Cubic V7Ge from first principles

The starting structure is a calculated one, made by putting other elements into a structure from the Materials Project or the Crystallography Open Database and relaxing it with the learned potential PET-OMat.

We optimised the atoms and lattice with plane-wave r2SCAN in our DFT code, keeping the symmetry. For comparison we relaxed it with PBEsol (our DFT code).

Computing times, on virtual CPUs of a shared AMD EPYC server
Method | k-points | One run
r2SCAN (our DFT code) | 8×8×8 | 39 s on 1 CPU
PBEsol (our DFT code) | 8×8×8 | 28 s on 1 CPU
OFR2 (VASP) | 8×8×8 | not given
r2SCAN+SOC (our DFT code) | 8×8×8 | 2.8 min on 6 CPUs
HSE06 (our DFT code) | 7×7×7 | 33 s on 6 CPUs
PBEsol+DMFT (w2dynamics) | 12×12×12 | not given
One run is the wall time to compute the 8-atom cell from scratch, at fixed geometry with those k-points, plus any analysis of its bands, orbitals and charges, which differs between methods. DMFT's k-points and times are for primitive cells, which can have fewer atoms, and one run covers its bands and all the iterations of its loop.

The resistivity is only the part that phonons cause in a perfect, ordered crystal, by the Boltzmann equation with harmonic phonons and no thermal expansion. In tests, half of 74 compounds measured 1.1 to 2 times r2SCAN's value, or 1.2 to 2.1 times PBEsol's, in part from their defects. A quarter measured more, carbides often several times as much, and a few about a third less than was computed. With a mean free path under about 3 nm a real metal's resistivity begins to saturate. That is left out, and may be why PBEsol puts titanium's and vanadium's about 25% high. Vanadium's is 60% high in r2SCAN, which makes its coupling too strong.

The crystal is cubic (Pm-3). Its primitive cell in extended XYZ format, in Å:
8
Lattice="4.7403 0 0 0 4.7403 0 0 0 4.7403" pbc="T T T"
V 0 0 0
V 1.157 0 2.37
V 3.584 0 2.37
V 2.37 1.157 0
V 2.37 3.584 0
V 0 2.37 1.157
V 0 2.37 3.584
Ge 2.37 2.37 2.37

At 0 K, r2SCAN finds no imaginary vibration in a supercell of 216 atoms.

Formation energy (eV/atom): r2SCAN gives −0.207, PBEsol gives −0.208
Volume per atom (Å³): r2SCAN gives 13.31, PBEsol gives 13.03
Resistivity from phonons at 300 K (mean over directions), in μΩ cm: r2SCAN gives 88.2, PBEsol gives 95.8
Bulk modulus (GPa): PBEsol gives 198

It has no band gap in r2SCAN, and the states at the Fermi level are mainly V d. It has none in HSE06 either. The machine-learned potential MACE-MPA-0 disagrees on the bulk modulus, giving 138 GPa. Dynamical mean-field theory (PBEsol+DMFT in w2dynamics; U = 4.9 eV and J = 0.64 eV on V d) describes the paramagnet at 600 K. Such results depend on U and J. The paramagnet is a Fermi liquid. It has a mass enhancement of 1.3 and no large unscreened d moment.